Relaxed structures: Ba3SrNb2O9

A uniaxial stress strained Ba3SrNb2O9 along [0001]. Positive strain is tensile. Indices refer to the conventional cell of the ordered crystal (P-3m1). The atoms and the rest of the lattice relaxed, so that the only stress is the imposed one.

Ba3SrNb2O9 (P-3m1), -2% uniaxial strain along [0001], relaxed in PBEsol (Quantum ESPRESSO):
{"group": "P-3m1", "cell": {"a": 5.945, "c": 7.506}, "sites": [["Ba", "1a", 0, 0, 0], ["Ba", "2d", "1/3", "2/3", 0.6975], ["Nb", "2d", "1/3", "2/3", 0.1674], ["O", "3e", 0, 0.5, 0], ["O", "6i", 0.177, 0.354, 0.3001], ["Sr", "1b", 0, 0, 0.5]]}

Ba3SrNb2O9 (P-3m1), -1% uniaxial strain along [0001], relaxed in PBEsol (Quantum ESPRESSO):
{"group": "P-3m1", "cell": {"a": 5.93, "c": 7.583}, "sites": [["Ba", "1a", 0, 0, 0], ["Ba", "2d", "1/3", "2/3", 0.7031], ["Nb", "2d", "1/3", "2/3", 0.1677], ["O", "3e", 0, 0.5, 0], ["O", "6i", 0.1762, 0.3525, 0.2981], ["Sr", "1b", 0, 0, 0.5]]}

Ba3SrNb2O9 (P-3m1), +1% uniaxial strain along [0001], relaxed in PBEsol (Quantum ESPRESSO):
{"group": "P-3m1", "cell": {"a": 5.901, "c": 7.736}, "sites": [["Ba", "1a", 0, 0, 0], ["Ba", "2d", "1/3", "2/3", 0.7135], ["Nb", "2d", "1/3", "2/3", 0.1679], ["O", "3e", 0, 0.5, 0], ["O", "6i", 0.175, 0.3499, 0.2943], ["Sr", "1b", 0, 0, 0.5]]}

Ba3SrNb2O9 (P-3m1), +2% uniaxial strain along [0001], relaxed in PBEsol (Quantum ESPRESSO):
{"group": "P-3m1", "cell": {"a": 5.888, "c": 7.813}, "sites": [["Ba", "1a", 0, 0, 0], ["Ba", "2d", "1/3", "2/3", 0.7182], ["Nb", "2d", "1/3", "2/3", 0.1679], ["O", "3e", 0, 0.5, 0], ["O", "6i", 0.1744, 0.3489, 0.2926], ["Sr", "1b", 0, 0, 0.5]]}

Ba3SrNb2O9 (P-3m1), +2% uniaxial strain along [0001], other dimensions held, relaxed in PBEsol (Quantum ESPRESSO):
{"group": "P-3m1", "cell": {"a": 5.915, "c": 7.813}, "sites": [["Ba", "1a", 0, 0, 0], ["Ba", "2d", "1/3", "2/3", 0.7195], ["Nb", "2d", "1/3", "2/3", 0.1684], ["O", "3e", 0, 0.5, 0], ["O", "6i", 0.1748, 0.3497, 0.2926], ["Sr", "1b", 0, 0, 0.5]]}
